Relaxed structures: CaCuSn

In CaCuSn, one Sn atom in 8 was replaced by As, In or Pb. All runs used one cell of 24 atoms, in which the atoms and the lattice relaxed.

CaCuSn (Pnma), relaxed in HSE06:
{"group": "Pnma", "cell": {"a": 7.409, "b": 4.583, "c": 7.944}, "sites": [["Ca", "4c", 0.0059, 0.75, 0.2016], ["Cu", "4c", 0.1919, 0.25, 0.415], ["Sn", "4c", 0.1906, 0.75, 0.5865]]}

CaCuSn (Pnma), relaxed in HSE12s:
{"group": "Pnma", "cell": {"a": 7.43, "b": 4.598, "c": 7.978}, "sites": [["Ca", "4c", 0.0057, 0.75, 0.202], ["Cu", "4c", 0.1914, 0.25, 0.4153], ["Sn", "4c", 0.1915, 0.75, 0.5865]]}

As substituting for Sn in CaCuSn (Pnma), 1 in 8, relaxed in r2SCAN:
24
Lattice="-7.4309 4.5281 -0.0469 7.4309 4.5281 0.0469 -0.0499 4.5281 -7.7463" pbc="T T T"
Cu 2.046 5.66 -7.124
Cu 2.311 10.188 -7.059
Sn -2.316 5.66 -7.029
As -2.11 10.188 -7.047
Ca -0.113 7.998 -6.205
Ca -0.113 12.378 -6.205
Ca -3.769 8.08 -5.557
Ca 3.662 7.768 -5.51
Cu -1.407 5.66 -4.532
Sn 1.345 5.66 -4.549
Cu -1.409 10.188 -4.538
Sn 1.492 10.188 -4.541
Sn -1.464 3.407 -3.197
Cu 1.373 3.4 -3.22
Sn -1.464 7.913 -3.197
Cu 1.373 7.921 -3.22
Ca -3.648 5.66 -2.262
Ca 3.759 5.66 -2.257
Ca 0.047 1.132 -1.58
Ca 0.025 5.66 -1.498
Sn 2.259 3.409 -0.693
Sn 2.259 7.912 -0.693
Cu -2.369 3.442 -0.62
Cu -2.369 7.878 -0.62

As substituting for Sn in CaCuSn (Pnma), 1 in 8, relaxed in PBEsol:
24
Lattice="-7.2967 4.4996 -0.0351 7.2967 4.4996 0.0351 -0.0371 4.4996 -7.676" pbc="T T T"
Cu 2.272 5.624 -7.068
Sn -2.29 5.624 -6.971
As -2.201 10.124 -6.978
Cu 2.239 10.124 -7
Ca -0.113 7.933 -6.153
Ca -0.113 12.316 -6.153
Ca -3.709 7.979 -5.456
Ca 3.587 7.77 -5.421
Cu -1.386 5.624 -4.492
Sn 1.336 5.624 -4.535
Cu -1.406 10.124 -4.523
Sn 1.416 10.124 -4.5
Sn -1.419 3.378 -3.16
Cu 1.362 3.387 -3.193
Sn -1.419 7.871 -3.16
Cu 1.362 7.862 -3.193
Ca -3.587 5.624 -2.278
Ca 3.701 5.624 -2.263
Ca 0.071 1.125 -1.527
Ca 0.012 5.624 -1.478
Sn 2.228 3.396 -0.694
Sn 2.228 7.853 -0.694
Cu -2.306 3.431 -0.611
Cu -2.306 7.818 -0.611

As substituting for Sn in CaCuSn (Pnma), 1 in 8, relaxed in HSE06:
24
Lattice="-7.4293 4.5612 -0.0609 7.4293 4.5612 0.0609 -0.0638 4.5612 -7.8466" pbc="T T T"
Cu 2.053 5.701 -7.214
Sn -2.325 5.702 -7.14
As -2.128 10.263 -7.14
Cu 2.271 10.263 -7.143
Ca -0.116 8.072 -6.282
Ca -0.116 12.453 -6.282
Ca 3.661 7.823 -5.582
Ca -3.769 8.141 -5.643
Cu -1.463 5.701 -4.604
Sn 1.305 5.701 -4.605
Cu -1.415 10.263 -4.59
Sn 1.497 10.263 -4.583
Sn -1.467 3.435 -3.253
Cu 1.397 3.43 -3.255
Sn -1.467 7.968 -3.253
Cu 1.397 7.973 -3.255
Ca -3.663 5.701 -2.279
Ca 3.733 5.701 -2.287
Ca 0.043 1.14 -1.607
Ca 0.008 5.701 -1.517
Sn 2.254 3.443 -0.692
Sn 2.254 7.96 -0.692
Cu -2.354 3.469 -0.631
Cu -2.354 7.934 -0.631

As substituting for Sn in CaCuSn (Pnma), 1 in 8, relaxed in HSE12s:
24
Lattice="-7.4605 4.5729 -0.0687 7.4605 4.5729 0.0687 -0.0719 4.5729 -7.8771" pbc="T T T"
Sn -2.333 5.716 -7.168
Cu 2.025 5.716 -7.24
As -2.118 10.289 -7.17
Cu 2.284 10.289 -7.167
Ca -0.122 8.1 -6.304
Ca -0.122 12.478 -6.304
Ca -3.785 8.173 -5.678
Ca 3.676 7.832 -5.609
Cu -1.472 5.716 -4.625
Sn 1.306 5.716 -4.618
Cu -1.42 10.289 -4.605
Sn 1.513 10.289 -4.598
Sn -1.482 3.445 -3.269
Cu 1.399 3.438 -3.266
Sn -1.482 7.987 -3.269
Cu 1.399 7.994 -3.266
Ca -3.68 5.716 -2.285
Ca 3.742 5.716 -2.286
Ca 0.036 1.143 -1.622
Ca 0.006 5.716 -1.525
Sn 2.252 3.45 -0.691
Sn 2.252 7.982 -0.691
Cu -2.37 3.481 -0.634
Cu -2.37 7.951 -0.634

In substituting for Sn in CaCuSn (Pnma), 1 in 8, relaxed in r2SCAN:
24
Lattice="-7.3926 4.5587 0.0104 7.3926 4.5587 -0.0104 0.011 4.5587 -7.8503" pbc="T T T"
Sn -2.254 5.698 -7.154
Cu 2.213 5.698 -7.167
In -2.306 10.257 -7.182
Cu 2.312 10.257 -7.19
Ca -0.05 7.973 -6.26
Ca -0.05 12.542 -6.26
Ca -3.745 7.953 -5.494
Ca 3.648 8.003 -5.504
Cu -1.392 5.698 -4.583
Sn 1.454 5.698 -4.611
Cu -1.401 10.257 -4.586
Sn 1.411 10.257 -4.627
Cu 1.413 3.412 -3.261
Cu 1.413 7.984 -3.261
Sn -1.407 3.424 -3.23
Sn -1.407 7.972 -3.23
Ca -3.633 5.698 -2.358
Ca 3.76 5.698 -2.353
Ca 0.053 1.14 -1.586
Ca 0.097 5.698 -1.593
Cu -2.3 3.403 -0.677
Sn 2.301 3.4 -0.681
Cu -2.3 7.994 -0.677
Sn 2.301 7.996 -0.681

In substituting for Sn in CaCuSn (Pnma), 1 in 8, relaxed in PBEsol:
24
Lattice="-7.2954 4.5202 0.0105 7.2954 4.5202 -0.0105 0.0111 4.5202 -7.7843" pbc="T T T"
Sn -2.242 5.65 -7.102
Cu 2.171 5.65 -7.096
In -2.291 10.17 -7.125
Cu 2.263 10.17 -7.115
Ca -0.054 7.91 -6.221
Ca -0.054 12.43 -6.221
Ca -3.697 7.889 -5.437
Ca 3.599 7.931 -5.447
Cu -1.39 5.65 -4.56
Sn 1.411 5.65 -4.565
Cu -1.402 10.17 -4.561
Sn 1.38 10.17 -4.579
Sn -1.37 3.395 -3.21
Cu 1.413 3.385 -3.217
Sn -1.37 7.905 -3.21
Cu 1.413 7.916 -3.217
Ca -3.581 5.65 -2.346
Ca 3.712 5.65 -2.346
Ca 0.055 1.13 -1.562
Ca 0.092 5.65 -1.562
Cu -2.248 3.374 -0.686
Sn 2.286 3.374 -0.67
Cu -2.248 7.927 -0.686
Sn 2.286 7.927 -0.67

In substituting for Sn in CaCuSn (Pnma), 1 in 8, relaxed in HSE06:
24
Lattice="-7.404 4.5855 0.0123 7.404 4.5855 -0.0123 0.0129 4.5855 -7.9664" pbc="T T T"
Sn -2.252 5.732 -7.274
Cu 2.177 5.732 -7.252
In -2.343 10.317 -7.309
Cu 2.292 10.317 -7.288
Ca -0.032 8.022 -6.349
Ca -0.032 12.613 -6.349
Ca -3.74 7.985 -5.568
Ca 3.664 8.064 -5.58
Cu -1.411 5.732 -4.659
Sn 1.46 5.732 -4.663
Cu -1.431 10.317 -4.664
Sn 1.4 10.317 -4.676
Sn -1.398 3.445 -3.294
Cu 1.439 3.433 -3.296
Sn -1.398 8.019 -3.294
Cu 1.439 8.031 -3.296
Ca -3.652 5.732 -2.401
Ca 3.757 5.732 -2.387
Ca 0.044 1.146 -1.615
Ca 0.093 5.732 -1.624
Cu -2.28 3.412 -0.706
Sn 2.319 3.415 -0.672
Sn 2.319 8.049 -0.672
Cu -2.28 8.052 -0.706

In substituting for Sn in CaCuSn (Pnma), 1 in 8, relaxed in HSE12s:
24
Lattice="-7.4242 4.6006 0.0144 7.4242 4.6006 -0.0144 0.0151 4.6006 -8.003" pbc="T T T"
Sn -2.247 5.751 -7.308
Cu 2.185 5.751 -7.283
In -2.353 10.351 -7.345
Cu 2.305 10.351 -7.326
Ca -0.027 8.047 -6.374
Ca -0.027 12.656 -6.374
Ca -3.748 8.007 -5.594
Ca 3.676 8.095 -5.608
Cu -1.41 5.751 -4.679
Sn 1.475 5.751 -4.683
Cu -1.432 10.351 -4.683
Sn 1.408 10.351 -4.698
Cu 1.441 3.444 -3.312
Sn -1.408 3.457 -3.31
Sn -1.408 8.045 -3.31
Cu 1.441 8.057 -3.312
Ca -3.666 5.751 -2.412
Ca 3.768 5.751 -2.394
Ca 0.043 1.15 -1.627
Ca 0.093 5.751 -1.637
Cu -2.286 3.421 -0.711
Sn 2.322 3.424 -0.673
Cu -2.286 8.08 -0.711
Sn 2.322 8.078 -0.673

Pb substituting for Sn in CaCuSn (Pnma), 1 in 8, relaxed in r2SCAN:
24
Lattice="-7.4127 4.5676 -0.0002 7.4127 4.5676 0.0002 -0.0002 4.5676 -7.8528" pbc="T T T"
Sn -2.281 5.709 -7.152
Cu 2.248 5.709 -7.191
Pb -2.267 10.277 -7.153
Cu 2.309 10.277 -7.199
Ca -0.049 7.981 -6.264
Ca -0.049 12.574 -6.264
Ca -3.771 7.987 -5.51
Ca 3.642 8 -5.51
Cu -1.397 5.709 -4.584
Sn 1.429 5.709 -4.617
Sn 1.428 10.277 -4.628
Cu -1.351 10.277 -4.524
Cu 1.398 3.423 -3.267
Cu 1.398 7.996 -3.267
Sn -1.425 3.434 -3.23
Sn -1.425 7.985 -3.23
Ca -3.654 5.709 -2.35
Ca 3.761 5.709 -2.347
Ca 0.054 1.142 -1.586
Ca 0.077 5.709 -1.597
Cu -2.322 3.384 -0.686
Sn 2.285 3.422 -0.695
Cu -2.322 8.035 -0.686
Sn 2.285 7.997 -0.695

Pb substituting for Sn in CaCuSn (Pnma), 1 in 8, relaxed in PBEsol:
24
Lattice="-7.3178 4.5308 0.0005 7.3178 4.5308 -0.0005 0.0006 4.5308 -7.7845" pbc="T T T"
Sn -2.267 5.664 -7.093
Cu 2.204 5.664 -7.118
Pb -2.255 10.194 -7.095
Cu 2.263 10.194 -7.125
Ca -0.05 7.917 -6.22
Ca -0.05 12.472 -6.22
Ca 3.592 7.937 -5.45
Ca -3.726 7.921 -5.45
Cu -1.396 5.664 -4.556
Sn 1.395 5.664 -4.572
Sn 1.396 10.194 -4.583
Cu -1.356 10.194 -4.498
Sn -1.39 3.408 -3.207
Cu 1.398 3.395 -3.227
Sn -1.39 7.919 -3.207
Cu 1.398 7.932 -3.227
Ca -3.604 5.664 -2.339
Ca 3.716 5.664 -2.337
Ca 0.055 1.133 -1.563
Ca 0.079 5.664 -1.572
Cu -2.272 3.357 -0.691
Sn 2.27 3.394 -0.685
Sn 2.27 7.933 -0.685
Cu -2.272 7.97 -0.691

Pb substituting for Sn in CaCuSn (Pnma), 1 in 8, relaxed in HSE06:
24
Lattice="-7.4223 4.5961 0.0008 7.4223 4.5961 -0.0008 0.0009 4.5961 -7.9598" pbc="T T T"
Sn -2.289 5.745 -7.265
Cu 2.227 5.745 -7.281
Pb -2.283 10.341 -7.264
Cu 2.29 10.341 -7.294
Ca -0.034 8.029 -6.348
Ca -0.034 12.653 -6.348
Ca -3.762 8.032 -5.585
Ca 3.66 8.054 -5.585
Cu -1.424 5.745 -4.653
Sn 1.424 5.745 -4.664
Sn 1.42 10.341 -4.678
Cu -1.38 10.341 -4.59
Cu 1.424 3.444 -3.307
Sn -1.419 3.457 -3.289
Sn -1.419 8.033 -3.289
Cu 1.424 8.047 -3.307
Ca -3.673 5.745 -2.383
Ca 3.752 5.745 -2.376
Ca 0.04 1.149 -1.61
Ca 0.064 5.745 -1.62
Cu -2.296 3.408 -0.701
Sn 2.297 3.441 -0.69
Sn 2.297 8.049 -0.69
Cu -2.296 8.083 -0.701

Pb substituting for Sn in CaCuSn (Pnma), 1 in 8, relaxed in HSE12s:
24
Lattice="-7.4441 4.6111 0.0008 7.4441 4.6111 -0.0008 0.0009 4.6111 -7.993" pbc="T T T"
Sn -2.288 5.764 -7.295
Cu 2.237 5.764 -7.312
Pb -2.286 10.375 -7.294
Cu 2.301 10.375 -7.327
Ca -0.032 8.056 -6.37
Ca -0.032 12.695 -6.37
Ca -3.771 8.058 -5.611
Ca 3.673 8.081 -5.612
Cu -1.424 5.764 -4.67
Sn 1.436 5.764 -4.683
Sn 1.43 10.375 -4.699
Cu -1.38 10.375 -4.607
Sn -1.43 3.468 -3.303
Cu 1.424 3.455 -3.323
Sn -1.43 8.06 -3.303
Cu 1.424 8.073 -3.323
Ca -3.686 5.764 -2.39
Ca 3.762 5.764 -2.382
Ca 0.039 1.153 -1.621
Ca 0.062 5.764 -1.63
Cu -2.306 3.419 -0.702
Sn 2.297 3.452 -0.693
Cu -2.306 8.109 -0.702
Sn 2.297 8.075 -0.693
